Relaxed structures: MnAu8Cu2

Films of MnAu8Cu2 were cut with (001) or (110) faces. Each has the bulk's composition, and bare surfaces. Indices refer to the conventional cell of the ordered crystal (C2/m). The in-plane lattice was held at the bulk's, and all atoms relaxed.

The (001) surface of MnAu8Cu2 (C2/m), 12.1 Å film, spin-polarized, relaxed in PBEsol:
22
Lattice="7.3848 -0.0001 0 -1.1007 3.8788 0 0 0 24.6366" pbc="T T F"
Au 2.353 0.668 6.713
Cu 5.021 1.425 7.331
Au 0.203 2.153 7.535
Au 2.959 2.935 8.043
Au 5.571 3.676 8.652
Mn 1.843 0.523 9.302
Au 4.478 1.271 9.844
Au -0.305 2.009 10.457
Au 2.386 2.773 10.905
Cu 5.02 3.52 11.468
Au 1.301 0.369 12.031
Au 4.214 1.196 12.606
Cu 6.779 1.924 13.168
Au 2.028 2.671 13.732
Au 4.719 3.435 14.179
Au 1.036 0.294 14.793
Mn 3.671 1.042 15.334
Au 6.228 1.767 15.984
Au 1.455 2.509 16.594
Au 4.211 3.291 17.101
Cu 0.494 0.14 17.305
Au 3.161 0.897 17.923

The (001) surface of MnAu8Cu2 (C2/m), 12.1 Å film, spin-polarized, relaxed in r2SCAN:
22
Lattice="7.4551 -0.004 0 -1.1132 3.923 0 0 0 24.6366" pbc="T T F"
Au 2.32 0.658 6.673
Cu 5.058 1.435 7.302
Au 0.157 2.164 7.452
Au 2.992 2.968 7.919
Au 5.602 3.709 8.621
Mn 1.828 0.519 9.286
Au 4.478 1.271 9.809
Au -0.35 2.02 10.461
Au 2.377 2.794 10.883
Cu 5.033 3.548 11.432
Au 1.278 0.363 12.039
Au 4.288 1.217 12.598
Cu 6.875 1.951 13.204
Au 2.076 2.709 13.753
Au 4.803 3.482 14.175
Au 1.088 0.309 14.827
Mn 3.738 1.061 15.351
Au 6.306 1.789 16.016
Au 1.461 2.534 16.717
Au 4.296 3.338 17.185
Cu 0.508 0.144 17.335
Au 3.247 0.921 17.963

The (110) surface of MnAu8Cu2 (C2/m), 7.7 Å film, spin-polarized, relaxed in PBEsol:
22
Lattice="6.362 -0.0003 0 -2.1338 7.0698 0 0 0 20.381" pbc="T T F"
Au 1.837 0.045 6.655
Au 3.635 5.718 7.055
Au 5.219 3.488 7.514
Cu 1.203 4.815 7.491
Au 2.538 2.577 7.732
Mn 0.064 1.193 8.237
Au 3.934 0.109 8.449
Au -0.713 5.842 9.026
Cu 3.03 4.669 9.399
Au 0.676 3.476 9.718
Au 4.419 2.358 9.986
Au 1.943 1.091 10.395
Au 3.552 7.042 10.663
Cu 1.198 5.85 10.982
Au 4.941 4.676 11.355
Au 2.428 3.339 11.932
Mn -0.064 2.255 12.144
Au 3.824 0.872 12.649
Cu 3.025 5.703 12.89
Au -0.991 7.03 12.867
Au 0.593 4.8 13.326
Au 4.525 3.404 13.726

The (110) surface of MnAu8Cu2 (C2/m), 7.7 Å film, spin-polarized, relaxed in r2SCAN:
22
Lattice="6.4506 -0.0211 0 -2.1867 7.1272 0 0 0 20.381" pbc="T T F"
Au 1.879 0.03 6.625
Au 3.679 5.732 7.044
Au 5.32 3.515 7.469
Cu 1.229 4.836 7.49
Au 2.597 2.611 7.675
Mn 0.081 1.216 8.181
Au 4.008 0.105 8.411
Au -0.699 5.888 9.03
Cu 3.051 4.68 9.392
Au 0.688 3.498 9.728
Au 4.477 2.36 9.969
Au 1.962 1.093 10.412
Au 3.565 7.082 10.653
Cu 1.202 5.899 10.989
Au 4.951 4.691 11.351
Au 2.431 3.347 11.97
Mn -0.092 2.257 12.2
Au 3.842 0.841 12.706
Cu 3.024 5.743 12.891
Au -1.068 7.064 12.912
Au 0.573 4.848 13.337
Au 4.561 3.422 13.756
